Relaxed structures: ThB12

Hydrostatic pressure was applied to ThB12. The atoms and the lattice relaxed at each pressure.

ThB12 (Fm-3m), relaxed in vdW-DF-cx (VASP):
{"group": "Fm-3m", "cell": {"a": 7.596}, "sites": [["B", "48i", 0, 0.1689, 0.3311], ["Th", "4a", 0, 0, 0]]}

ThB12 (Fm-3m), relaxed in r2SCAN+rVV10 (VASP):
{"group": "Fm-3m", "cell": {"a": 7.594}, "sites": [["B", "48i", 0, 0.1687, 0.3313], ["Th", "4a", 0, 0, 0]]}

ThB12 (Fm-3m), at 2.5 GPa, relaxed in r2SCAN (our DFT code):
{"group": "Fm-3m", "cell": {"a": 7.572}, "sites": [["B", "48i", 0, 0.1687, 0.3313], ["Th", "4a", 0, 0, 0]]}

ThB12 (Fm-3m), at 2.5 GPa, relaxed in PBEsol (our DFT code):
{"group": "Fm-3m", "cell": {"a": 7.534}, "sites": [["B", "48i", 0, 0.1686, 0.3314], ["Th", "4a", 0, 0, 0]]}

ThB12 (Fm-3m), at 2.5 GPa, relaxed in vdW-DF-cx (VASP):
{"group": "Fm-3m", "cell": {"a": 7.569}, "sites": [["B", "48i", 0, 0.1689, 0.3311], ["Th", "4a", 0, 0, 0]]}

ThB12 (Fm-3m), at 2.5 GPa, relaxed in r2SCAN+rVV10 (VASP):
{"group": "Fm-3m", "cell": {"a": 7.568}, "sites": [["B", "48i", 0, 0.1687, 0.3313], ["Th", "4a", 0, 0, 0]]}

ThB12 (Fm-3m), at 5 GPa, relaxed in r2SCAN (our DFT code):
{"group": "Fm-3m", "cell": {"a": 7.546}, "sites": [["B", "48i", 0, 0.1687, 0.3313], ["Th", "4a", 0, 0, 0]]}

ThB12 (Fm-3m), at 5 GPa, relaxed in PBEsol (our DFT code):
{"group": "Fm-3m", "cell": {"a": 7.509}, "sites": [["B", "48i", 0, 0.1686, 0.3314], ["Th", "4a", 0, 0, 0]]}

ThB12 (Fm-3m), at 5 GPa, relaxed in vdW-DF-cx (VASP):
{"group": "Fm-3m", "cell": {"a": 7.544}, "sites": [["B", "48i", 0, 0.1689, 0.3311], ["Th", "4a", 0, 0, 0]]}

ThB12 (Fm-3m), at 5 GPa, relaxed in r2SCAN+rVV10 (VASP):
{"group": "Fm-3m", "cell": {"a": 7.542}, "sites": [["B", "48i", 0, 0.1687, 0.3313], ["Th", "4a", 0, 0, 0]]}

ThB12 (Fm-3m), at 10 GPa, relaxed in r2SCAN (our DFT code):
{"group": "Fm-3m", "cell": {"a": 7.498}, "sites": [["B", "48i", 0, 0.1687, 0.3313], ["Th", "4a", 0, 0, 0]]}

ThB12 (Fm-3m), at 10 GPa, relaxed in PBEsol (our DFT code):
{"group": "Fm-3m", "cell": {"a": 7.462}, "sites": [["B", "48i", 0, 0.1687, 0.3313], ["Th", "4a", 0, 0, 0]]}

ThB12 (Fm-3m), at 10 GPa, relaxed in vdW-DF-cx (VASP):
{"group": "Fm-3m", "cell": {"a": 7.495}, "sites": [["B", "48i", 0, 0.1689, 0.3311], ["Th", "4a", 0, 0, 0]]}

ThB12 (Fm-3m), at 10 GPa, relaxed in r2SCAN+rVV10 (VASP):
{"group": "Fm-3m", "cell": {"a": 7.495}, "sites": [["B", "48i", 0, 0.1687, 0.3313], ["Th", "4a", 0, 0, 0]]}
